Relaxed structures: Ba2Ru7O18

In Ba2Ru7O18, one O atom in 18 (site 8 of 9) was replaced by P or S. All runs used one cell of 27 atoms, in which the atoms and the lattice relaxed.

Ba2Ru7O18 (P-1), spin-polarized, relaxed in r2SCAN+D3(BJ)-ATM (doubtful):
{"group": "P-1", "cell": {"a": 6.752, "b": 7.14, "c": 7.504, "alpha": 93.31, "beta": 93.97, "gamma": 115.85}, "sites": [["Ba", "2i", 0.317, 0.6866, 0.1242], ["O", "2i", 0.0792, 0.2697, 0.916], ["O", "2i", 0.0884, 0.7681, 0.4472], ["O", "2i", 0.0968, 0.132, 0.2526], ["O", "2i", 0.1038, 0.6022, 0.7704], ["O", "2i", 0.278, 0.0003, 0.9296], ["O", "2i", 0.2885, 0.1678, 0.6167], ["O", "2i", 0.3197, 0.5158, 0.4784], ["O", "2i", 0.4806, 0.559, 0.8104], ["O", "2i", 0.4941, 0.9129, 0.6688], ["Ru", "1a", 0, 0, 0], ["Ru", "2i", 0.1766, 0.3793, 0.6956], ["Ru", "2i", 0.2008, 0.8727, 0.6859], ["Ru", "2i", 0.3884, 0.2793, 0.3839]]}

P substituting for O (site 8 of 9) in Ba2Ru7O18 (P-1), 1 in 18, spin-polarized, relaxed in r2SCAN (doubtful):
27
Lattice="6.8975 -0.0124 -0.2501 -3.1871 6.4192 -0.0657 -0.788 -0.9349 7.3797" pbc="T T T"
O 3.453 4.33 -0.052
O 1.583 5.908 -0.062
O 1.78 2.568 1.191
Ba -0.472 4.167 1.156
O 4.608 2.14 1.373
O 0.016 0.507 1.828
Ru 3.284 3.508 1.979
Ru 4.961 0.43 2.2
O 3.041 0.211 2.379
O 1.927 4.897 2.585
Ru 1.569 1.367 2.71
O -2.258 4.486 3.107
O 0.231 2.751 3.411
O 2.784 2.647 3.678
O 5.245 0.98 3.942
Ru 1.407 3.979 4.392
O 1.067 0.62 4.513
O -0.102 5.211 4.621
Ru -1.951 5.029 4.897
O 2.98 5.029 5.077
Ru -0.281 2.019 5.184
O -1.687 3.281 5.667
Ba 3.325 1.06 5.949
P 1.251 3.631 6.583
O -0.984 1.014 6.799
O 1.142 -0.815 6.866
Ru -0.716 -0.757 7.235

P substituting for O (site 8 of 9) in Ba2Ru7O18 (P-1), 1 in 18, spin-polarized, relaxed in PBEsol:
27
Lattice="6.836 0.0049 -0.2684 -3.1427 6.3722 -0.069 -0.805 -0.9463 7.3209" pbc="T T T"
O 1.598 5.965 -0.069
O 3.464 4.345 -0.042
Ba -0.448 4.106 1.118
O 1.776 2.569 1.223
O 4.567 2.141 1.325
O 0.006 0.491 1.8
Ru 3.275 3.509 1.921
Ru 4.911 0.425 2.154
O 2.987 0.189 2.361
O 1.917 4.875 2.494
Ru 1.539 1.299 2.672
O -2.25 4.426 3.127
O 0.218 2.708 3.39
O 2.743 2.611 3.598
O 5.18 0.986 3.891
Ru 1.403 3.94 4.347
O 1.018 0.583 4.448
O -0.06 5.188 4.591
Ru -1.912 4.998 4.85
O 2.945 4.986 5
Ru -0.301 1.962 5.144
O -1.663 3.262 5.663
Ba 3.297 1.089 5.869
P 1.2 3.605 6.546
O -0.974 0.997 6.728
O 1.076 -0.798 6.768
Ru -0.768 -0.803 7.19

P substituting for O (site 8 of 9) in Ba2Ru7O18 (P-1), 1 in 18, spin-polarized, relaxed in r2SCAN+D3(BJ)-ATM (doubtful):
27
Lattice="6.8801 -0.0147 -0.254 -3.181 6.4065 -0.0609 -0.7905 -0.9296 7.3616" pbc="T T T"
O 1.576 5.896 -0.058
O 3.447 4.322 -0.05
Ba -0.476 4.162 1.148
O 1.771 2.562 1.182
O 4.596 2.134 1.365
O 0.014 0.499 1.827
Ru 3.276 3.498 1.971
Ru 4.945 0.424 2.191
O 3.03 0.205 2.37
O 1.918 4.883 2.577
Ru 1.561 1.365 2.701
O -2.252 4.48 3.101
O 0.221 2.747 3.399
O 2.778 2.641 3.672
O 5.228 0.975 3.932
Ru 1.398 3.972 4.38
O 1.062 0.621 4.502
O -0.103 5.206 4.61
Ru -1.95 5.025 4.889
O 2.968 5.022 5.063
Ru -0.282 2.02 5.176
O -1.691 3.278 5.658
Ba 3.312 1.062 5.936
P 1.241 3.624 6.567
O -0.986 1.017 6.788
O 1.14 -0.807 6.851
Ru -0.72 -0.755 7.219

S substituting for O (site 8 of 9) in Ba2Ru7O18 (P-1), 1 in 18, spin-polarized, relaxed in r2SCAN (doubtful):
27
Lattice="6.8593 0.0387 -0.0209 -3.1236 6.4723 -0.0224 -0.5383 -0.7771 7.5531" pbc="T T T"
Ru -3.077 6.452 -0.013
O 4.978 -0.005 0.514
O 3.999 4.723 0.618
Ba -0.203 4.411 1.211
O 2.028 2.733 1.454
O 4.738 2.436 1.69
O 0.132 0.695 1.898
Ru 3.484 3.818 2.245
Ru 4.934 0.625 2.329
O 3.046 0.377 2.47
O 2.049 5.141 2.774
Ru 1.6 1.547 2.894
O -2.105 4.647 3.324
O 0.338 2.941 3.664
O 2.864 2.789 3.88
O 5.225 1.097 4.104
O 1.12 0.628 4.626
Ru 1.636 4.265 4.604
O 0.123 5.379 4.887
Ru -1.761 5.124 5.118
Ru -0.378 1.913 5.264
O 3.122 5.104 5.574
O -1.608 3.299 5.704
Ba 3.411 1.109 6.517
S 1.208 3.101 6.454
O -0.762 0.956 6.837
O -1.699 5.707 6.964

S substituting for O (site 8 of 9) in Ba2Ru7O18 (P-1), 1 in 18, spin-polarized, relaxed in PBEsol (doubtful):
27
Lattice="6.7931 0.0416 -0.0645 -3.0904 6.4251 -0.033 -0.5815 -0.8076 7.4959" pbc="T T T"
Ru -3.047 6.414 -0.025
O 1.844 6.397 0.437
O 3.957 4.652 0.499
Ba -0.192 4.361 1.171
O 2.036 2.719 1.447
O 4.739 2.424 1.625
O 0.096 0.649 1.865
Ru 3.455 3.785 2.144
Ru 4.866 0.6 2.278
O 2.996 0.363 2.44
O 2.025 5.092 2.727
Ru 1.547 1.495 2.859
O -2.117 4.595 3.295
O 0.341 2.886 3.665
O 2.78 2.783 3.765
O 5.169 1.089 3.999
Ru 1.595 4.237 4.534
O 1.066 0.599 4.571
O 0.1 5.314 4.817
Ru -1.771 5.069 5.058
Ru -0.423 1.877 5.243
O 3.061 5.058 5.495
O -1.682 3.241 5.63
S 1.15 3.062 6.373
Ba 3.33 1.085 6.477
O -0.793 0.922 6.824
O -1.731 5.652 6.9

S substituting for O (site 8 of 9) in Ba2Ru7O18 (P-1), 1 in 18, spin-polarized, relaxed in r2SCAN+D3(BJ)-ATM (doubtful):
27
Lattice="6.8455 0.0347 -0.0261 -3.1211 6.4599 -0.0228 -0.5426 -0.7784 7.5277" pbc="T T T"
Ru -3.075 6.439 -0.013
O 4.964 -0.015 0.501
O 3.989 4.702 0.6
Ba -0.209 4.394 1.199
O 2.019 2.721 1.439
O 4.727 2.425 1.674
O 0.125 0.684 1.896
Ru 3.471 3.805 2.232
Ru 4.917 0.617 2.315
O 3.032 0.367 2.456
O 2.036 5.127 2.757
Ru 1.592 1.538 2.882
O -2.103 4.638 3.31
O 0.33 2.934 3.644
O 2.857 2.776 3.867
O 5.206 1.087 4.089
O 1.116 0.626 4.614
Ru 1.631 4.252 4.582
O 0.119 5.37 4.868
Ru -1.759 5.116 5.102
Ru -0.381 1.91 5.249
O 3.111 5.096 5.547
O -1.614 3.292 5.69
S 1.202 3.097 6.435
Ba 3.401 1.112 6.494
O -0.764 0.96 6.825
O -1.7 5.699 6.946
